Crystal record: RhNiCuAl (P4mm)

RhNiCuAl was derived from PtNiCuAl (P4mm; itself made from NiAl by substitution) by replacing Pt by Rh.

VASP relaxed the cell in PBEsol, with PBE PAW potentials (Al, Ni, Cu, Rh_pv), a 500 eV cutoff, Gaussian smearing of 0.1 eV. A copy was also relaxed with the machine-learned potential MACE-MPA-0.

Computing times, on virtual CPUs of a shared server
Method | k-points | Work | Runs | Total CPU time
PBEsol (VASP) | 13×13×7 | 5 cells of 4 atoms, relaxed | 45 | 71 min
SCAN (VASP) | 13×13×7 | 5 cells of 4 atoms, fixed geometry | 5 | 63 min
This crystal was computed as one of a series. A total includes any relaxation, mostly from another method's geometry, and further runs for band edges, spin states, other properties or references, whose cells and meshes can differ.

A machine-learned potential finds that this structure, once disturbed, distorts and gains at least 26 meV per atom. The density of states is a broadened average over interpolated bands, and can be 20% or more from the value at the Fermi level itself. The properties listed below are for a state with no moment on Ni. The Fermi velocity is from interpolated bands, which at times puts it 10 to 20% too low.

Property | Method and value
Formation energy (eV/atom) | PBEsol gives −0.239, MACE-MPA-0 gives −0.234
Volume per atom (Å³) | PBEsol gives 12.19, MACE-MPA-0 gives 12.72
Density of states at E_F (states/eV per atom) | PBEsol gives 0.73
Mean Fermi velocity (10⁵ m/s) | PBEsol gives 2.9

It has no band gap in PBEsol, and the states at the Fermi level are mainly Rh d and Ni d.

At 0 K, MACE-MPA-0 finds it unstable against strain.

The crystal is tetragonal (P4mm). Its primitive cell in fractional coordinates:
a, b, c = 2.949, 2.949, 5.606 Å; α, β, γ = 90°, 90°, 90°
Al 0.5 0.5 0.2583
Ni 0 0 0.4829
Cu 0 0 0.0105
Rh 0.5 0.5 0.7483